Relaxed structures: TiNiSi

In TiNiSi, one Si atom in 8 was replaced by Al, Ge or Sn. All runs used one cell of 24 atoms, in which the atoms and the lattice relaxed.

Al substituting for Si in TiNiSi (Pnma), 1 in 8, relaxed in PBEsol:
24
Lattice="-6.1103 3.6401 0.0059 6.1103 3.6401 -0.0059 0.0067 -3.6401 -6.9767" pbc="T T T"
Ni -3.91 -0.91 -6.556
Ni 2.211 -0.91 -6.598
Si -1.601 -0.91 -6.128
Si -1.654 2.73 -6.124
Ti 0.128 -2.776 -5.728
Ti 0.128 0.956 -5.728
Ti -2.89 0.874 -4.757
Ti 3.221 0.946 -4.763
Al 1.418 -0.91 -4.341
Si 1.429 2.73 -4.337
Ni -0.904 -0.91 -3.902
Ni -0.87 2.73 -3.907
Ni 0.857 0.948 -3.051
Ni 0.857 4.513 -3.051
Si -1.417 0.91 -2.635
Si -1.417 4.55 -2.635
Ti -3.164 2.73 -2.181
Ti 2.917 2.73 -2.228
Ti -0.132 2.73 -1.253
Ti -0.132 6.37 -1.266
Si 1.632 0.91 -0.85
Si 1.632 4.55 -0.85
Ni -2.184 4.545 -0.422
Ni 3.926 4.555 -0.428

Ge substituting for Si in TiNiSi (Pnma), 1 in 8, relaxed in PBEsol:
24
Lattice="-6.1033 3.6355 0.0063 6.1033 3.6355 -0.0063 0.0072 -3.6355 -6.9666" pbc="T T T"
Ni 2.221 -0.909 -6.598
Ni -3.901 -0.909 -6.545
Si -1.608 -0.909 -6.123
Si -1.622 2.727 -6.112
Ti 0.14 -2.735 -5.707
Ti 0.14 0.917 -5.707
Ti 3.209 0.936 -4.755
Ti -2.894 0.882 -4.749
Ge 1.463 -0.909 -4.345
Si 1.428 2.727 -4.337
Ni -0.887 -0.909 -3.893
Ni -0.861 2.727 -3.902
Ni 0.85 0.936 -3.045
Ni 0.85 4.517 -3.045
Si -1.43 0.912 -2.628
Si -1.43 4.542 -2.628
Ti -3.18 2.727 -2.196
Ti 2.912 2.727 -2.227
Ti -0.136 2.727 -1.265
Ti -0.144 6.362 -1.256
Si 1.622 0.905 -0.849
Si 1.622 4.549 -0.849
Ni -2.191 4.542 -0.415
Ni 3.913 4.547 -0.422

Sn substituting for Si in TiNiSi (Pnma), 1 in 8, relaxed in PBEsol:
24
Lattice="-6.1492 3.6787 0.0138 6.1492 3.6787 -0.0138 0.0157 -3.6787 -7.0068" pbc="T T T"
Ni 2.272 -0.92 -6.719
Ni -3.915 -0.92 -6.58
Si -1.577 -0.92 -6.186
Si -1.663 2.759 -6.148
Ti 0.117 -2.836 -5.766
Ti 0.117 0.997 -5.766
Ti -2.866 0.815 -4.791
Ti 3.283 1.025 -4.805
Sn 1.492 -0.92 -4.362
Si 1.441 2.759 -4.368
Ni -0.965 -0.92 -3.906
Ni -0.874 2.759 -3.926
Ni 0.834 1.023 -3.021
Ni 0.834 4.495 -3.021
Si -1.44 0.926 -2.637
Si -1.44 4.592 -2.637
Ti 2.936 2.759 -2.245
Ti -3.144 2.759 -2.117
Ti -0.123 2.759 -1.276
Ti -0.143 6.438 -1.263
Si 1.633 0.91 -0.848
Si 1.633 4.608 -0.848
Ni -2.202 4.593 -0.416
Ni 3.947 4.604 -0.43
